Relaxed structures: MgSn2O5

One point defect at a time was put into MgSn2O5: O vacancy (site 3 of 5); O vacancy (site 4 of 5); Sn vacancy (site 2 of 2). The perfect cell has 32 atoms. Its lattice was held, and the atoms relaxed.

MgSn2O5 (Cmc21), relaxed in HSE06:
{"group": "Cmc2_1", "cell": {"a": 3.921, "b": 10.267, "c": 10.282}, "sites": [["Mg", "4a", 0, 0.1412, 0.9349], ["O", "4a", 0, 0.0433, 0.3842], ["O", "4a", 0, 0.0533, 0.1128], ["O", "4a", 0, 0.2439, 0.741], ["O", "4a", 0, 0.2928, 0.4265], ["O", "4a", 0, 0.3166, 0.0876], ["Sn", "4a", 0, 0.1334, 0.5599], ["Sn", "4a", 0, 0.1851, 0.2531]]}

MgSn2O5 (Cmc21), relaxed in PBEsol:
{"group": "Cmc2_1", "cell": {"a": 3.948, "b": 10.316, "c": 10.299}, "sites": [["Mg", "4a", 0, 0.3574, 0.4347], ["O", "4a", 0, 0.185, 0.5865], ["O", "4a", 0, 0.2064, 0.927], ["O", "4a", 0, 0.2577, 0.2422], ["O", "4a", 0, 0.4461, 0.6118], ["O", "4a", 0, 0.4578, 0.8841], ["Sn", "4a", 0, 0.3149, 0.7534], ["Sn", "4a", 0, 0.3667, 0.0603]]}

A neutral O vacancy (site 3 of 5) in MgSn2O5 (Cmc21), 32-atom cell, relaxed in HSE06:
31
Lattice="-1.9603 5.1334 0 5.881 5.1334 0 -3.9207 0 -10.2816" pbc="T T T"
Mg -1.947 6.664 -9.65
Mg -3.872 1.406 -9.589
O -2.011 2.181 -9.579
O 0.113 7.245 -9.519
O -2.07 4.766 -9.115
O 0.138 9.8 -9.069
O -0.003 2.671 -7.906
Sn -1.916 3.307 -7.817
Sn -0.012 8.331 -7.74
O 2.072 7.553 -7.488
O 2.021 4.559 -6.287
O -1.873 4.405 -6.212
O -0.148 6.974 -6.094
Sn -2.29 6.416 -5.768
Sn 1.79 6.453 -5.747
Mg 1.913 3.64 -4.467
O 2.013 8.076 -4.45
O -0.011 3.041 -4.279
Mg -1.902 3.723 -4.334
O 1.897 5.547 -3.944
O -2.035 5.584 -3.907
Sn 0.021 1.914 -2.585
Sn 1.985 7.029 -2.607
O 2.026 2.636 -2.489
O 3.899 7.773 -2.457
O 2.053 5.701 -1.167
O 0.014 0.561 -1.138
O 0.023 3.325 -0.998
O 1.984 8.384 -0.832
Sn 1.973 3.798 -0.637
Sn 3.956 8.902 -0.601

A neutral O vacancy (site 3 of 5) in MgSn2O5 (Cmc21), 32-atom cell, relaxed in PBEsol:
31
Lattice="-1.9742 5.158 0 5.9225 5.158 0 -3.9484 0 -10.2986" pbc="T T T"
Mg -1.959 6.691 -9.66
Mg -3.904 1.436 -9.607
O -2.005 2.174 -9.595
O 0.089 7.271 -9.539
O -2.071 4.786 -9.131
O 0.099 9.859 -9.081
O -0.007 2.612 -7.842
Sn -1.936 3.318 -7.826
Sn -0.006 8.368 -7.749
O 2.073 7.589 -7.546
O 2.05 4.574 -6.291
O -1.89 4.453 -6.227
O -0.119 7.027 -6.069
Sn -2.294 6.483 -5.797
Sn 1.849 6.49 -5.761
Mg 1.934 3.64 -4.486
O 2.038 8.135 -4.451
O -0.025 3.06 -4.319
Mg -1.928 3.748 -4.345
O -2.069 5.614 -3.924
O 1.908 5.562 -3.947
Sn 0.015 1.923 -2.597
Sn 1.998 7.063 -2.615
O 2.028 2.665 -2.514
O 3.933 7.828 -2.468
O 2.065 5.732 -1.159
O 0.024 0.569 -1.134
O 0.021 3.31 -0.968
O 1.994 8.407 -0.838
Sn 1.987 3.81 -0.646
Sn 3.977 8.947 -0.605

A neutral O vacancy (site 3 of 5) in MgSn2O5 (Cmc21), 32-atom cell, relaxed in r2SCAN:
31
Lattice="-1.9665 5.1373 0 5.8996 5.1373 0 -3.933 0 -10.2896" pbc="T T T"
Mg -1.952 6.667 -9.655
Mg -3.887 1.416 -9.593
O -2.007 2.17 -9.59
O 0.1 7.241 -9.534
O -2.07 4.769 -9.117
O 0.124 9.812 -9.07
O -0.003 2.636 -7.873
Sn -1.926 3.3 -7.82
Sn -0.006 8.327 -7.743
O 2.067 7.559 -7.521
O 2.026 4.552 -6.289
O -1.879 4.422 -6.22
O -0.134 6.977 -6.078
Sn -2.295 6.437 -5.784
Sn 1.826 6.456 -5.753
Mg 1.922 3.631 -4.477
O 2.024 8.097 -4.454
O -0.019 3.048 -4.305
Mg -1.915 3.731 -4.34
O 1.905 5.543 -3.94
O -2.049 5.59 -3.913
Sn 0.018 1.92 -2.592
Sn 1.991 7.04 -2.611
O 2.025 2.645 -2.503
O 3.915 7.789 -2.464
O 2.059 5.712 -1.164
O 0.015 0.57 -1.135
O 0.023 3.326 -0.986
O 1.988 8.391 -0.833
Sn 1.979 3.801 -0.64
Sn 3.966 8.913 -0.603

A neutral O vacancy (site 4 of 5) in MgSn2O5 (Cmc21), 32-atom cell, relaxed in HSE06:
31
Lattice="-1.9603 5.1334 0 5.881 5.1334 0 -3.9207 0 -10.2816" pbc="T T T"
Mg -1.944 6.561 -9.684
Mg -3.937 1.451 -9.616
O -1.964 2.09 -9.499
O 0.003 7.267 -9.489
O -1.937 4.673 -9.123
O -0.024 9.832 -9.072
Sn -1.952 3.251 -7.746
Sn -0.009 8.414 -7.706
O 0.011 2.538 -7.596
O 1.949 7.685 -7.569
O -1.921 4.621 -6.315
O 1.913 4.655 -6.185
O -1.95 1.91 -6.041
O -0.01 7.092 -5.98
Sn -1.966 6.529 -5.76
Sn 1.97 6.592 -5.702
Mg 1.944 3.58 -4.495
Mg -1.95 3.728 -4.464
O -0.01 3.047 -4.37
O 1.961 8.303 -4.444
O -1.941 5.612 -3.956
Sn 1.98 6.872 -2.754
Sn -0.014 1.907 -2.586
O 1.959 2.617 -2.519
O 3.917 7.757 -2.493
O -0.022 0.516 -1.159
O 1.983 5.58 -1.223
O -0.004 3.212 -0.871
O 1.964 8.254 -0.899
Sn 1.988 3.688 -0.627
Sn 3.892 8.865 -0.612

A neutral O vacancy (site 4 of 5) in MgSn2O5 (Cmc21), 32-atom cell, relaxed in PBEsol:
31
Lattice="-1.9742 5.158 0 5.9225 5.158 0 -3.9484 0 -10.2986" pbc="T T T"
Mg -1.957 6.603 -9.685
Mg -3.965 1.476 -9.624
O -1.974 2.092 -9.524
O -0.001 7.298 -9.512
O -1.94 4.703 -9.136
O 1.945 4.734 -9.085
Sn -1.964 3.263 -7.763
Sn -0.011 8.452 -7.723
O -1.966 7.679 -7.632
O 1.965 7.696 -7.601
O -1.94 4.631 -6.314
O 1.928 4.664 -6.184
O -1.963 1.937 -6.037
O -0.012 7.131 -5.989
Sn -1.98 6.554 -5.772
Sn 1.984 6.618 -5.72
Mg 1.956 3.585 -4.498
Mg -1.961 3.728 -4.471
O -0.008 3.065 -4.385
O 1.973 8.344 -4.445
O -1.952 5.624 -3.959
Sn 1.995 6.932 -2.743
Sn -0.015 1.915 -2.593
O 1.966 2.649 -2.534
O -1.97 2.661 -2.511
O 1.997 5.616 -1.214
O -0.028 0.532 -1.147
O -0.004 3.217 -0.857
O 1.979 8.284 -0.918
Sn 2.001 3.708 -0.631
Sn 3.922 8.914 -0.616

A neutral O vacancy (site 4 of 5) in MgSn2O5 (Cmc21), 32-atom cell, relaxed in r2SCAN:
31
Lattice="-1.9665 5.1373 0 5.8996 5.1373 0 -3.933 0 -10.2896" pbc="T T T"
Mg -1.95 6.573 -9.681
Mg -3.95 1.459 -9.616
O -1.971 2.084 -9.515
O 0.003 7.266 -9.504
O -1.939 4.681 -9.125
O -0.023 9.844 -9.076
Sn -1.959 3.246 -7.754
Sn -0.008 8.412 -7.715
O -1.958 7.66 -7.617
O 1.957 7.674 -7.586
O -1.93 4.614 -6.315
O 1.918 4.646 -6.192
O -1.956 1.911 -6.036
O -0.01 7.092 -5.983
Sn -1.972 6.528 -5.766
Sn 1.975 6.587 -5.703
Mg 1.95 3.583 -4.496
Mg -1.955 3.723 -4.465
O -0.008 3.055 -4.379
O 1.965 8.316 -4.443
O -1.94 5.609 -3.954
Sn 1.986 6.89 -2.753
Sn -0.014 1.914 -2.59
O 1.965 2.628 -2.527
O 3.93 7.775 -2.505
O -0.032 0.528 -1.155
O 1.993 5.596 -1.218
O -0.004 3.224 -0.869
O 1.971 8.266 -0.903
Sn 1.995 3.695 -0.628
Sn 3.905 8.877 -0.615

A neutral Sn vacancy (site 2 of 2) in MgSn2O5 (Cmc21), 32-atom cell, spin-polarized, relaxed in HSE06:
31
Lattice="-1.9603 5.1334 0 5.881 5.1334 0 -3.9207 0 -10.2816" pbc="T T T"
Mg -4 1.512 -9.619
Mg -1.902 6.697 -9.453
O -1.965 2.001 -9.429
O -1.922 4.721 -9.352
O -0.007 7.286 -9.424
O 1.9 4.779 -9.014
Sn -1.945 3.325 -7.824
O -3.946 2.674 -7.676
Sn -0.03 8.475 -7.696
O 0.008 2.638 -7.631
O -1.951 1.735 -6.376
O -1.947 4.593 -6.343
O -0.031 6.987 -6.109
O 1.964 4.611 -6.036
Sn 1.989 6.575 -6.003
Sn -2.024 6.506 -5.792
O 2.007 7.888 -4.575
O -0.055 2.983 -4.518
Mg 2.04 3.286 -4.464
Mg -2.077 3.668 -4.328
O -2.15 5.6 -3.975
O 2.59 5.566 -3.086
Sn -0.115 1.938 -2.607
O 1.741 2.767 -2.519
O -1.834 2.898 -2.44
O 1.996 5.722 -2.067
O -0.072 0.577 -1.143
O -0.007 3.252 -0.6
Sn 1.989 3.412 -0.626
O 1.964 8.256 -0.577
Sn 3.873 8.905 -0.597

A neutral Sn vacancy (site 2 of 2) in MgSn2O5 (Cmc21), 32-atom cell, spin-polarized, relaxed in r2SCAN:
31
Lattice="-1.9665 5.1373 0 5.8996 5.1373 0 -3.933 0 -10.2896" pbc="T T T"
Mg -4.001 1.524 -9.627
O -1.967 2.008 -9.458
Mg -1.909 6.708 -9.482
O -1.927 4.736 -9.352
O -0.002 7.291 -9.448
O 1.912 4.793 -9.013
Sn -1.947 3.322 -7.839
O -3.955 2.666 -7.694
Sn -0.025 8.473 -7.706
O 0.013 2.627 -7.644
O -1.956 1.718 -6.394
O -1.947 4.576 -6.336
O -0.024 6.978 -6.111
O 1.981 4.595 -6.032
Sn 2 6.564 -6.012
Sn -2.028 6.503 -5.802
O 2.023 7.887 -4.577
O -0.053 2.989 -4.527
Mg 2.053 3.284 -4.461
Mg -2.077 3.666 -4.338
O -2.173 5.597 -3.976
O 2.529 5.646 -3.041
Sn -0.114 1.944 -2.612
O 1.763 2.75 -2.532
O -1.85 2.897 -2.45
O 1.955 5.701 -1.975
O -0.068 0.587 -1.14
O -0.002 3.267 -0.617
Sn 2.001 3.445 -0.647
O 1.973 8.281 -0.582
Sn 3.89 8.92 -0.603
